Relaxed structures: Fe2SSe

Biaxial strain was applied to Fe2SSe in the (001) plane. Positive strain is tensile. The atoms and the rest of the lattice relaxed, so that the only stress is the imposed one.

Fe2SSe (P4/nmm), -3% biaxial strain in the (001) plane, relaxed in rev-vdW-DF2 (VASP) (doubtful):
{"group": "P4/nmm", "origin": 2, "cell": {"a": 3.492, "c": 10.773}, "sites": [["Fe", "2a", 0.25, 0.75, 0], ["Fe", "2b", 0.25, 0.75, 0.5], ["S", "2c", 0.25, 0.25, 0.3822], ["Se", "2c", 0.25, 0.25, 0.8618]]}

Fe2SSe (P4/nmm), -1.5% biaxial strain in the (001) plane, relaxed in rev-vdW-DF2 (VASP) (doubtful):
{"group": "P4/nmm", "origin": 2, "cell": {"a": 3.546, "c": 10.632}, "sites": [["Fe", "2a", 0.25, 0.75, 0], ["Fe", "2b", 0.25, 0.75, 0.5], ["S", "2c", 0.25, 0.25, 0.3835], ["Se", "2c", 0.25, 0.25, 0.8628]]}

Fe2SSe (P4/nmm), +1.5% biaxial strain in the (001) plane, relaxed in rev-vdW-DF2 (VASP) (doubtful):
{"group": "P4/nmm", "origin": 2, "cell": {"a": 3.654, "c": 10.3}, "sites": [["Fe", "2a", 0.25, 0.75, 0], ["Fe", "2b", 0.25, 0.75, 0.5], ["S", "2c", 0.25, 0.25, 0.3849], ["Se", "2c", 0.25, 0.25, 0.8644]]}

Fe2SSe (P4/nmm), +3% biaxial strain in the (001) plane, relaxed in rev-vdW-DF2 (VASP) (doubtful):
{"group": "P4/nmm", "origin": 2, "cell": {"a": 3.708, "c": 10.11}, "sites": [["Fe", "2a", 0.25, 0.75, 0], ["Fe", "2b", 0.25, 0.75, 0.5], ["S", "2c", 0.25, 0.25, 0.3854], ["Se", "2c", 0.25, 0.25, 0.8649]]}

Fe2SSe (P4/nmm), +3% biaxial strain in the (001) plane, other dimensions held, relaxed in rev-vdW-DF2 (VASP) (doubtful):
{"group": "P4/nmm", "origin": 2, "cell": {"a": 3.708, "c": 10.47}, "sites": [["Fe", "2a", 0.25, 0.75, 0], ["Fe", "2b", 0.25, 0.75, 0.5], ["S", "2c", 0.25, 0.25, 0.3888], ["Se", "2c", 0.25, 0.25, 0.869]]}
